Relaxed structures: Y8RuCu2

Films of Y8RuCu2 were cut with (100) or (110) faces. Each has the bulk's composition, and bare surfaces. Indices refer to the conventional cell of the ordered crystal (C2/m). The in-plane lattice was held at the bulk's, and all atoms relaxed.

Y8RuCu2 (C2/m), relaxed in PBEsol:
{"group": "C2/m", "cell": {"a": 17.002, "b": 5.048, "c": 6.615, "beta": 107.39}, "sites": [["Cu", "4i", 0.1838, 0.5, 0.7175], ["Ru", "2a", 0, 0, 0], ["Y", "4i", 0.0324, 0.5, 0.7948], ["Y", "4i", 0.0905, 0, 0.441], ["Y", "4i", 0.167, 0, 0.9766], ["Y", "4i", 0.1974, 0.5, 0.3202]]}

Y8RuCu2 (C2/m), relaxed in r2SCAN+D3(BJ)-ATM:
{"group": "C2/m", "cell": {"a": 17.232, "b": 5.115, "c": 6.665, "beta": 107.85}, "sites": [["Cu", "4i", 0.1833, 0.5, 0.718], ["Ru", "2a", 0, 0, 0], ["Y", "4i", 0.0335, 0.5, 0.7974], ["Y", "4i", 0.0905, 0, 0.4387], ["Y", "4i", 0.1678, 0, 0.9768], ["Y", "4i", 0.1968, 0.5, 0.3215]]}

The (100) surface of Y8RuCu2 (C2/m), 8.1 Å film, relaxed in r2SCAN:
11
Lattice="6.6916 0 0 0 5.1424 0 0 0 19.4044" pbc="T T F"
Y 3.243 0 6.435
Y 5.47 2.571 7.133
Cu 0.627 0 7.274
Y 1.892 2.571 8.129
Y 5.664 0 9.34
Ru 4.125 2.571 9.702
Y 2.585 0 10.064
Y 6.357 2.571 11.275
Cu 0.93 0 12.131
Y 2.779 2.571 12.272
Y 5.007 0 12.97

The (100) surface of Y8RuCu2 (C2/m), 8.1 Å film, relaxed in PBEsol:
11
Lattice="6.6154 0 0 0 5.0475 0 0 0 19.4044" pbc="T T F"
Y 3.198 0 6.493
Cu 0.565 0 7.24
Y 5.358 2.524 7.153
Y 1.821 2.524 8.152
Y 5.603 0 9.345
Ru 4.078 2.524 9.702
Y 2.553 0 10.06
Y 6.335 2.524 11.252
Cu 0.976 0 12.164
Y 2.798 2.524 12.252
Y 4.957 0 12.912

The (100) surface of Y8RuCu2 (C2/m), 8.1 Å film, relaxed in r2SCAN+D3(BJ)-ATM:
11
Lattice="6.6641 0 0 0 5.1156 0 0 0 19.4044" pbc="T T F"
Y 3.22 0 6.433
Y 5.445 2.558 7.123
Cu 0.609 0 7.264
Y 1.873 2.558 8.133
Y 5.64 0 9.339
Ru 4.108 2.558 9.702
Y 2.576 0 10.066
Y 6.343 2.558 11.271
Cu 0.943 0 12.14
Y 2.77 2.558 12.281
Y 4.996 0 12.971

The (110) surface of Y8RuCu2 (C2/m), 9.6 Å film, relaxed in r2SCAN:
22
Lattice="6.6916 -0.0318 0 -2.6077 8.6499 0 0 0 22.3268" pbc="T T F"
Y 3.322 8.231 6.607
Y 1.113 2.666 7.309
Cu 4.002 1.958 7.541
Y 4.897 4.682 7.642
Y 1.566 5.781 8.336
Y -0.342 8.587 8.812
Ru 3.979 7.053 8.863
Y 5.568 1.039 9.574
Cu 0.229 3.461 10.006
Y 2.964 3.269 10.222
Y -1.008 5.832 10.869
Y 2.505 6.862 11.457
Y 1.142 0.775 12.105
Cu 3.876 0.582 12.321
Y 5.229 2.973 12.753
Y 1.84 4.107 13.515
Ru 4.211 5.609 13.464
Y -0.068 6.913 13.991
Y 3.292 7.98 14.685
Cu 0.103 2.085 14.785
Y 2.992 1.378 15.018
Y 4.867 4.43 15.72

The (110) surface of Y8RuCu2 (C2/m), 9.6 Å film, relaxed in PBEsol:
22
Lattice="6.6154 -0.0013 0 -2.5393 8.4963 0 0 0 22.3268" pbc="T T F"
Y 3.321 8.123 6.675
Y 1.089 2.613 7.387
Cu 3.957 1.957 7.598
Y 4.872 4.645 7.699
Y 1.571 5.699 8.355
Ru 3.968 6.951 8.923
Y -0.276 8.447 8.864
Y 5.515 1.041 9.616
Cu 0.253 3.397 10.043
Y 2.961 3.234 10.23
Y -0.941 5.753 10.883
Y 2.479 6.739 11.444
Y 1.116 0.762 12.097
Cu 3.824 0.599 12.284
Y 5.178 2.954 12.711
Ru 4.185 5.54 13.404
Y 1.814 4.045 13.463
Y -0.034 6.793 13.972
Y 3.281 7.845 14.628
Cu 0.12 2.039 14.728
Y 2.988 1.383 14.94
Y 4.832 4.368 15.652

The (110) surface of Y8RuCu2 (C2/m), 9.6 Å film, relaxed in r2SCAN+D3(BJ)-ATM:
22
Lattice="6.6641 -0.0341 0 -2.6002 8.605 0 0 0 22.3268" pbc="T T F"
Y 3.309 8.185 6.612
Y 1.115 2.649 7.324
Cu 3.993 1.936 7.54
Y 4.874 4.652 7.644
Y 1.553 5.749 8.342
Y -0.328 8.543 8.835
Ru 3.964 7.013 8.874
Y 5.55 1.037 9.577
Cu 0.241 3.439 10.038
Y 2.963 3.253 10.232
Y -0.999 5.802 10.875
Y 2.486 6.824 11.452
Y 1.124 0.767 12.095
Cu 3.846 0.582 12.289
Y 5.201 2.95 12.749
Y 1.815 4.083 13.492
Ru 4.187 5.579 13.453
Y -0.066 6.877 13.985
Y 3.277 7.939 14.683
Cu 0.094 2.085 14.787
Y 2.972 1.372 15.003
Y 4.842 4.407 15.715
